Relaxed structures: InGa2Al2N5

Biaxial strain was applied to InGa2Al2N5 in the (11-20) plane. Positive strain is tensile. Indices refer to the conventional cell of the ordered crystal (R3m). The atoms and the rest of the lattice relaxed, so that the only stress is the imposed one.

InGa2Al2N5 (R3m), -0.8% biaxial strain in the (11-20) plane, relaxed in r2SCAN (VASP):
{"group": "Cm", "cell": {"a": 5.514, "b": 3.225, "c": 13.268, "beta": 97.96}, "sites": [["Al", "2a", 0.0997, 0.5, 0.8004], ["Al", "2a", 0.2025, 0, 0.6125], ["Ga", "2a", 0.398, 0, 0.1892], ["Ga", "2a", 0.4982, 0.5, 0.9926], ["In", "2a", 0.2971, 0.5, 0.4017], ["N", "2a", 0.0519, 0.5, 0.6575], ["N", "2a", 0.1561, 0, 0.472], ["N", "2a", 0.2486, 0.5, 0.2377], ["N", "2a", 0.3491, 0, 0.0418], ["N", "2a", 0.4488, 0.5, 0.8445]]}

InGa2Al2N5 (R3m), -0.8% biaxial strain in the (11-20) plane, relaxed in PBEsol (VASP):
{"group": "Cm", "cell": {"a": 5.512, "b": 3.224, "c": 13.249, "beta": 97.97}, "sites": [["Al", "2a", 0.1001, 0.5, 0.8009], ["Al", "2a", 0.2029, 0, 0.6123], ["Ga", "2a", 0.3971, 0, 0.1894], ["Ga", "2a", 0.4979, 0.5, 0.9932], ["In", "2a", 0.2973, 0.5, 0.4011], ["N", "2a", 0.0524, 0.5, 0.6574], ["N", "2a", 0.1563, 0, 0.4712], ["N", "2a", 0.2478, 0.5, 0.2373], ["N", "2a", 0.3488, 0, 0.042], ["N", "2a", 0.4493, 0.5, 0.8452]]}

InGa2Al2N5 (R3m), -1.6% biaxial strain in the (11-20) plane, relaxed in r2SCAN (VASP):
{"group": "Cm", "cell": {"a": 5.47, "b": 3.242, "c": 13.161, "beta": 97.96}, "sites": [["Al", "2a", 0.0997, 0.5, 0.8006], ["Al", "2a", 0.2013, 0, 0.6127], ["Ga", "2a", 0.3989, 0, 0.1894], ["Ga", "2a", 0.4985, 0.5, 0.9929], ["In", "2a", 0.2936, 0.5, 0.4018], ["N", "2a", 0.0516, 0.5, 0.6573], ["N", "2a", 0.155, 0, 0.4718], ["N", "2a", 0.251, 0.5, 0.2374], ["N", "2a", 0.3507, 0, 0.0416], ["N", "2a", 0.4498, 0.5, 0.8443]]}

InGa2Al2N5 (R3m), -1.6% biaxial strain in the (11-20) plane, relaxed in PBEsol (VASP):
{"group": "Cm", "cell": {"a": 5.468, "b": 3.242, "c": 13.142, "beta": 97.97}, "sites": [["Al", "2a", 0.1, 0.5, 0.8011], ["Al", "2a", 0.2016, 0, 0.6126], ["Ga", "2a", 0.398, 0, 0.1896], ["Ga", "2a", 0.4983, 0.5, 0.9934], ["In", "2a", 0.2939, 0.5, 0.4012], ["N", "2a", 0.0521, 0.5, 0.6571], ["N", "2a", 0.1553, 0, 0.4711], ["N", "2a", 0.2501, 0.5, 0.2371], ["N", "2a", 0.3504, 0, 0.0418], ["N", "2a", 0.4503, 0.5, 0.845]]}

InGa2Al2N5 (R3m), -2.4% biaxial strain in the (11-20) plane, relaxed in r2SCAN (VASP):
{"group": "Cm", "cell": {"a": 5.425, "b": 3.261, "c": 13.054, "beta": 97.96}, "sites": [["Al", "2a", 0.0996, 0.5, 0.8009], ["Al", "2a", 0.1998, 0, 0.613], ["Ga", "2a", 0.4002, 0, 0.1897], ["Ga", "2a", 0.4987, 0.5, 0.9932], ["In", "2a", 0.2897, 0.5, 0.4019], ["N", "2a", 0.0512, 0.5, 0.6571], ["N", "2a", 0.1536, 0, 0.4716], ["N", "2a", 0.2538, 0.5, 0.2372], ["N", "2a", 0.3525, 0, 0.0414], ["N", "2a", 0.4509, 0.5, 0.8441]]}

InGa2Al2N5 (R3m), -2.4% biaxial strain in the (11-20) plane, relaxed in PBEsol (VASP):
{"group": "Cm", "cell": {"a": 5.423, "b": 3.261, "c": 13.035, "beta": 97.97}, "sites": [["Al", "2a", 0.0998, 0.5, 0.8013], ["Al", "2a", 0.1998, 0, 0.6129], ["Ga", "2a", 0.3994, 0, 0.1899], ["Ga", "2a", 0.4987, 0.5, 0.9937], ["In", "2a", 0.29, 0.5, 0.4014], ["N", "2a", 0.0516, 0.5, 0.6569], ["N", "2a", 0.1539, 0, 0.4708], ["N", "2a", 0.253, 0.5, 0.2368], ["N", "2a", 0.3523, 0, 0.0415], ["N", "2a", 0.4514, 0.5, 0.8447]]}

InGa2Al2N5 (R3m), -2.4% biaxial strain in the (11-20) plane, other dimensions held, relaxed in r2SCAN (VASP):
{"group": "Cm", "cell": {"a": 5.425, "b": 3.209, "c": 13.054, "beta": 97.96}, "sites": [["Al", "2a", 0.0997, 0.5, 0.8008], ["Al", "2a", 0.2012, 0, 0.6131], ["Ga", "2a", 0.3989, 0, 0.1893], ["Ga", "2a", 0.4987, 0.5, 0.9929], ["In", "2a", 0.2933, 0.5, 0.4014], ["N", "2a", 0.0515, 0.5, 0.6574], ["N", "2a", 0.1547, 0, 0.4722], ["N", "2a", 0.2511, 0.5, 0.2372], ["N", "2a", 0.351, 0, 0.0415], ["N", "2a", 0.4499, 0.5, 0.8443]]}

InGa2Al2N5 (R3m), -2.4% biaxial strain in the (11-20) plane, other dimensions held, relaxed in PBEsol (VASP):
{"group": "Cm", "cell": {"a": 5.423, "b": 3.208, "c": 13.035, "beta": 97.97}, "sites": [["Al", "2a", 0.1, 0.5, 0.8012], ["Al", "2a", 0.2015, 0, 0.613], ["Ga", "2a", 0.3983, 0, 0.1895], ["Ga", "2a", 0.4983, 0.5, 0.9934], ["In", "2a", 0.2937, 0.5, 0.4008], ["N", "2a", 0.052, 0.5, 0.6572], ["N", "2a", 0.155, 0, 0.4714], ["N", "2a", 0.2504, 0.5, 0.2369], ["N", "2a", 0.3505, 0, 0.0417], ["N", "2a", 0.4503, 0.5, 0.8449]]}
